Crystal record: InSc3N3Sb (P3m1)

This crystal was modelled from GaAl3N3Sb (P3m1; itself made from AlN by substitution) by replacing Ga by In, then replacing Al by Sc.

Method
We optimised the atoms and lattice with plane-wave rev-vdW-DF2 in VASP, keeping the symmetry. We then ran the hybrid HSE06 (VASP) on the result.

Computing times, on virtual CPUs of a shared Intel Xeon server
Method | k-points | One run
rev-vdW-DF2 (VASP) | 14×14×3 | 3.8 min on 2 CPUs
rMS-RPBEl (VASP) | 14×14×3 | 9.4 min on 1 CPU
r2SCAN+rVV10 (VASP) | 14×14×3 | 2.9 min on 8 CPUs
HSE06 (VASP) | 14×14×4 | 2.9 h on 16 CPUs
One run is the wall time to compute the 8-atom cell from scratch, at fixed geometry with those k-points, plus any analysis of its bands, orbitals and charges, which differs between methods. HSE06 (VASP) takes its exact exchange from every second k-point along each axis.

A machine-learned potential finds that this structure, once disturbed, distorts and gains at least 46 meV per atom. HSE06 tends to make a metal's bands too wide and its moments too large, so a GGA is often nearer to measurement. The density of states is a broadened average over interpolated bands, and can be 20% or more from the value at the Fermi level itself.

Properties
Property | rev-vdW-DF2 | HSE06
Formation energy (eV/atom) | −1.231 | n/a
Volume per atom (Å³) | 18.91 | n/a
Density of states at E_F (states/eV per atom) | 0.28 | 0.21

It has no band gap in rev-vdW-DF2, and the states at the Fermi level are mainly Sb p and N p. It has none in HSE06 either.

Structure
The crystal is trigonal (P3m1). Its primitive cell in JSON:
{"lattice_angstrom": [[3.6033, 0.0, 0.0], [-1.8016, 3.1205, 0.0], [0.0, 0.0, 13.4528]], "species": ["N", "N", "N", "Sc", "Sc", "Sc", "In", "Sb"], "fractional": [[0.6667, 0.3333, 0.1288], [0.0, 0.0, 0.9638], [0.6667, 0.3333, 0.7977], [0.0, 0.0, 0.1406], [0.0, 0.0, 0.8024], [0.6667, 0.3333, 0.9696], [0.6667, 0.3333, 0.5765], [0.0, 0.0, 0.3806]]}